Relaxed structures: Hf3Zr3TiN7

The amount of C in Hf3Zr3TiN7 was varied, by putting it in place of one N atom (site 5 of 7) in cells of 28 and 14 atoms. In each cell the atoms and the lattice relaxed.

Hf3Zr3TiN7 (I4mm), relaxed in r2SCAN:
{"group": "I4mm", "cell": {"a": 3.196, "c": 31.65}, "sites": [["Hf", "2a", 0, 0, 0.2862], ["Hf", "2a", 0, 0, 0.7139], ["Hf", "2a", 0, 0, 0.8585], ["N", "2a", 0, 0, 0.0687], ["N", "2a", 0, 0, 0.2149], ["N", "2a", 0, 0, 0.3575], ["N", "2a", 0, 0, 0.4999], ["N", "2a", 0, 0, 0.6426], ["N", "2a", 0, 0, 0.7863], ["N", "2a", 0, 0, 0.9301], ["Ti", "2a", 0, 0, 0.9997], ["Zr", "2a", 0, 0, 0.1417], ["Zr", "2a", 0, 0, 0.4315], ["Zr", "2a", 0, 0, 0.5684]]}

Hf3Zr3TiN7 (I4mm), relaxed in PBEsol:
{"group": "I4mm", "cell": {"a": 3.176, "c": 31.438}, "sites": [["Hf", "2a", 0, 0, 0.2862], ["Hf", "2a", 0, 0, 0.7139], ["Hf", "2a", 0, 0, 0.8586], ["N", "2a", 0, 0, 0.0685], ["N", "2a", 0, 0, 0.2146], ["N", "2a", 0, 0, 0.3576], ["N", "2a", 0, 0, 0.4999], ["N", "2a", 0, 0, 0.6425], ["N", "2a", 0, 0, 0.7863], ["N", "2a", 0, 0, 0.9305], ["Ti", "2a", 0, 0, 0.9998], ["Zr", "2a", 0, 0, 0.1415], ["Zr", "2a", 0, 0, 0.4313], ["Zr", "2a", 0, 0, 0.5687]]}

Hf3Zr3TiN7 (I4mm), relaxed in HSE06:
{"group": "I4mm", "cell": {"a": 3.186, "c": 31.531}, "sites": [["Hf", "2a", 0, 0, 0.2862], ["Hf", "2a", 0, 0, 0.7137], ["Hf", "2a", 0, 0, 0.8588], ["N", "2a", 0, 0, 0.0687], ["N", "2a", 0, 0, 0.2146], ["N", "2a", 0, 0, 0.3578], ["N", "2a", 0, 0, 0.5], ["N", "2a", 0, 0, 0.6422], ["N", "2a", 0, 0, 0.7863], ["N", "2a", 0, 0, 0.9304], ["Ti", "2a", 0, 0, 0.9998], ["Zr", "2a", 0, 0, 0.1414], ["Zr", "2a", 0, 0, 0.4318], ["Zr", "2a", 0, 0, 0.5683]]}

Hf3Zr3TiN7 (I4mm), relaxed in HISS:
{"group": "I4mm", "cell": {"a": 3.179, "c": 31.474}, "sites": [["Hf", "2a", 0, 0, 0.2861], ["Hf", "2a", 0, 0, 0.7138], ["Hf", "2a", 0, 0, 0.8586], ["N", "2a", 0, 0, 0.0691], ["N", "2a", 0, 0, 0.2146], ["N", "2a", 0, 0, 0.3579], ["N", "2a", 0, 0, 0.5], ["N", "2a", 0, 0, 0.6422], ["N", "2a", 0, 0, 0.7863], ["N", "2a", 0, 0, 0.9299], ["Ti", "2a", 0, 0, 0.9997], ["Zr", "2a", 0, 0, 0.1416], ["Zr", "2a", 0, 0, 0.4321], ["Zr", "2a", 0, 0, 0.568]]}

C substituting for N (site 5 of 7) in Hf3Zr3TiN7 (I4mm), 7.14% C, relaxed in r2SCAN:
28
Lattice="-3.2039 3.2039 0 -3.2036 -3.2036 0 1.6018 1.6018 15.8403" pbc="T T T"
N -1.602 -1.602 -0.002
Ti -3.204 0 -0.001
Ti 0 0 0.012
Zr -1.602 -1.602 2.157
N -3.204 0 2.197
N 0 0 2.206
Zr -1.602 1.602 2.196
N -1.602 -1.602 4.521
Hf -3.204 0 4.483
Hf 0 0 4.481
C -1.602 1.602 4.514
Hf -1.602 1.602 6.75
Hf -1.602 -1.602 6.792
N -3.204 0 6.788
N 0 0 6.78
N -1.602 -1.602 9.033
N -1.602 1.602 9.041
Hf -3.204 0 9.075
Hf 0 0 9.066
Zr -1.602 -1.602 11.333
N -3.204 0 11.321
N 0 0 11.328
Zr -1.602 1.602 11.364
N -1.602 -1.602 13.657
Zr -3.204 0 13.655
Zr 0 0 13.679
N -1.602 1.602 13.667
N -3.204 0 15.831

C substituting for N (site 5 of 7) in Hf3Zr3TiN7 (I4mm), 7.14% C, relaxed in PBEsol:
28
Lattice="-3.1833 3.1833 0 -3.1833 -3.1833 0 1.5917 1.5917 15.7313" pbc="T T T"
N -1.592 -1.592 -0.001
Ti -3.183 0 0
Ti 0 0 0.009
Zr -1.592 -1.592 2.154
N -3.183 0 2.176
N 0 0 2.183
Zr -1.592 1.592 2.177
Hf 0 0 4.45
N -1.592 -1.592 4.486
Hf -3.183 0 4.452
C -1.592 1.592 4.48
Hf -1.592 -1.592 6.74
N -3.183 0 6.737
N 0 0 6.732
Hf -1.592 1.592 6.712
N -1.592 -1.592 8.978
Hf -3.183 0 9.01
Hf 0 0 9.004
N -1.592 1.592 8.986
N -3.183 0 11.246
Zr -1.592 -1.592 11.262
N 0 0 11.251
Zr -1.592 1.592 11.286
N -1.592 -1.592 13.569
Zr -3.183 0 13.557
Zr 0 0 13.574
N -1.592 1.592 13.576
N -3.183 0 15.721

C substituting for N (site 5 of 7) in Hf3Zr3TiN7 (I4mm), 7.14% C, relaxed in HSE06:
28
Lattice="-3.1932 3.1932 0 -3.1922 -3.1922 0 1.5961 1.5961 15.7888" pbc="T T T"
Ti 0 0 0.012
Zr -1.596 -1.596 2.13
N -3.193 0 2.177
N 0 0 2.192
Zr -1.597 1.597 2.187
N -1.596 -1.596 4.498
Hf -3.193 0 4.461
Hf 0 0 4.46
C -1.597 1.597 4.49
Hf -1.597 1.597 6.726
Hf -1.596 -1.596 6.779
N -3.193 0 6.767
N 0 0 6.754
N -1.596 -1.596 9.013
Hf 0 0 9.04
N -1.597 1.597 9.02
Hf -3.193 0 9.06
Zr -1.596 -1.596 11.298
N -3.193 0 11.295
N 0 0 11.306
Zr -1.597 1.597 11.339
N -1.596 -1.596 13.613
Zr -3.193 0 13.602
Zr 0 0 13.646
N -1.597 1.597 13.628
N -3.193 0 15.777
N 0 0 15.783
Ti -1.597 1.597 15.782

C substituting for N (site 5 of 7) in Hf3Zr3TiN7 (I4mm), 7.14% C, relaxed in HISS:
28
Lattice="-3.1859 3.1859 0 -3.1841 -3.1841 0 1.5921 1.5921 15.7715" pbc="T T T"
Ti 0 0 0.011
Zr -1.592 -1.592 2.111
N -3.185 0.001 2.179
N 0 0 2.198
Zr -1.593 1.593 2.197
N -1.592 -1.592 4.491
Hf -3.185 0.001 4.457
Hf 0 0 4.464
C -1.593 1.593 4.486
N 0 0 6.746
Hf -1.593 1.593 6.714
Hf -1.592 -1.592 6.779
N -3.185 0.001 6.764
N -1.592 -1.592 8.999
Hf 0 0 9.022
N -1.593 1.593 9.001
Hf -3.185 0.001 9.058
Zr -1.592 -1.592 11.274
N -3.185 0.001 11.286
N 0 0 11.301
Zr -1.593 1.593 11.317
N -1.592 -1.592 13.588
Zr -3.185 0.001 13.574
Zr 0 0 13.65
N -1.593 1.593 13.608
N -3.185 0.001 15.76
N 0 0 15.767
Ti -1.593 1.593 15.77

C substituting for N (site 5 of 7) in Hf3Zr3TiN7 (I4mm), 14.3% C, relaxed in r2SCAN:
14
Lattice="0 -3.2093 0 -3.2093 0 0 1.6047 -1.6047 -15.8725" pbc="T T T"
Zr 0 -3.209 -13.679
N -1.605 -1.605 -13.698
Hf -1.605 -1.605 -11.382
C 0 -3.209 -11.348
Hf 0 -3.209 -9.109
N -1.605 -1.605 -9.049
N 0 -3.209 -6.811
Hf -1.605 -1.605 -6.775
Zr 0 -3.209 -4.48
N -1.605 -1.605 -4.53
N 0 -3.209 -2.17
Zr -1.605 -1.605 -2.187
Ti 0 -3.209 -0.006
N -1.605 -1.605 -0.011

C substituting for N (site 5 of 7) in Hf3Zr3TiN7 (I4mm), 14.3% C, relaxed in PBEsol:
14
Lattice="0 -3.1884 0 -3.1884 0 0 1.5942 -1.5942 -15.767" pbc="T T T"
Zr 0 -3.188 -13.589
N -1.594 -1.594 -13.608
C 0 -3.188 -11.276
Hf -1.594 -1.594 -11.306
Hf 0 -3.188 -9.04
N -1.594 -1.594 -8.996
N 0 -3.188 -6.758
Hf -1.594 -1.594 -6.732
Zr 0 -3.188 -4.451
N -1.594 -1.594 -4.495
N 0 -3.188 -2.155
Zr -1.594 -1.594 -2.178
Ti 0 -3.188 -0.005
N -1.594 -1.594 -0.012

C substituting for N (site 5 of 7) in Hf3Zr3TiN7 (I4mm), 14.3% C, relaxed in HSE06:
14
Lattice="0 -3.199 0 -3.199 0 0 1.5995 -1.5995 -15.817" pbc="T T T"
N -1.599 -1.599 -13.664
Zr 0 -3.199 -13.641
Hf -1.599 -1.599 -11.352
C 0 -3.199 -11.317
Hf 0 -3.199 -9.076
N -1.599 -1.599 -9.017
N 0 -3.199 -6.779
Hf -1.599 -1.599 -6.741
Zr 0 -3.199 -4.455
N -1.599 -1.599 -4.5
N 0 -3.199 -2.157
Zr -1.599 -1.599 -2.179
Ti 0 -3.199 -0.009
N -1.599 -1.599 -0.014

C substituting for N (site 5 of 7) in Hf3Zr3TiN7 (I4mm), 14.3% C, relaxed in HISS:
14
Lattice="0 -3.192 0 -3.192 0 0 1.596 -1.596 -15.7859" pbc="T T T"
Zr 0 -3.192 -13.615
N -1.596 -1.596 -13.634
C 0 -3.192 -11.294
Hf -1.596 -1.596 -11.329
Hf 0 -3.192 -9.059
N -1.596 -1.596 -8.998
N 0 -3.192 -6.769
Hf -1.596 -1.596 -6.728
Zr 0 -3.192 -4.451
N -1.596 -1.596 -4.489
N 0 -3.192 -2.157
Zr -1.596 -1.596 -2.171
Ti 0 -3.192 -0.009
N -1.596 -1.596 -0.012
